Relaxed structures: NiPt

Superlattices of NiPt and CoPt were built with (100) interfaces. Each has n planes of Ni and then n of Co, and n was varied. Each stands free: its atoms and lattice relaxed, so the two kinds of layer share one in-plane lattice. The two pure crystals are given unstrained, in the same structure.

NiPt (P4/mmm), spin-polarized, relaxed in mBEEF (VASP):
{"group": "P4/mmm", "cell": {"a": 2.677, "c": 3.56}, "sites": [["Ni", "1a", 0, 0, 0], ["Pt", "1d", 0.5, 0.5, 0.5]]}

CoNiPt2 (Pmmm), 1 + 1 superlattice, spin-polarized, relaxed in PBEsol (VASP):
{"group": "Pmmm", "cell": {"a": 2.667, "b": 3.616, "c": 5.339}, "sites": [["Co", "1a", 0, 0, 0], ["Ni", "1c", 0, 0, 0.5], ["Pt", "2t", 0.5, 0.5, 0.2495]]}

CoNiPt2 (Pmmm), 2 + 2 superlattice, spin-polarized, relaxed in PBEsol (VASP):
{"group": "Pmmm", "cell": {"a": 2.669, "b": 3.615, "c": 10.676}, "sites": [["Co", "2q", 0, 0, 0.125], ["Ni", "2q", 0, 0, 0.3753], ["Pt", "1f", 0.5, 0.5, 0], ["Pt", "1h", 0.5, 0.5, 0.5], ["Pt", "2t", 0.5, 0.5, 0.2492]]}

CoNiPt2 (Pmmm), 3 + 3 superlattice, spin-polarized, relaxed in PBEsol (VASP):
{"group": "Pmmm", "cell": {"a": 2.666, "b": 3.619, "c": 16.009}, "sites": [["Co", "1a", 0, 0, 0], ["Co", "2q", 0, 0, 0.1674], ["Ni", "1c", 0, 0, 0.5], ["Ni", "2q", 0, 0, 0.3333], ["Pt", "2t", 0.5, 0.5, 0.083], ["Pt", "2t", 0.5, 0.5, 0.2493], ["Pt", "2t", 0.5, 0.5, 0.4165]]}

CoNiPt2 (Pmmm), 4 + 4 superlattice, spin-polarized, relaxed in PBEsol (VASP):
{"group": "Pmmm", "cell": {"a": 2.666, "b": 3.622, "c": 21.326}, "sites": [["Co", "2q", 0, 0, 0.063], ["Co", "2q", 0, 0, 0.1877], ["Ni", "2q", 0, 0, 0.3124], ["Ni", "2q", 0, 0, 0.4373], ["Pt", "1f", 0.5, 0.5, 0], ["Pt", "1h", 0.5, 0.5, 0.5], ["Pt", "2t", 0.5, 0.5, 0.1247], ["Pt", "2t", 0.5, 0.5, 0.2496], ["Pt", "2t", 0.5, 0.5, 0.3749]]}

CoPt (P4/mmm), spin-polarized, relaxed in mBEEF (VASP):
{"group": "P4/mmm", "cell": {"a": 2.637, "c": 3.736}, "sites": [["Co", "1a", 0, 0, 0], ["Pt", "1d", 0.5, 0.5, 0.5]]}
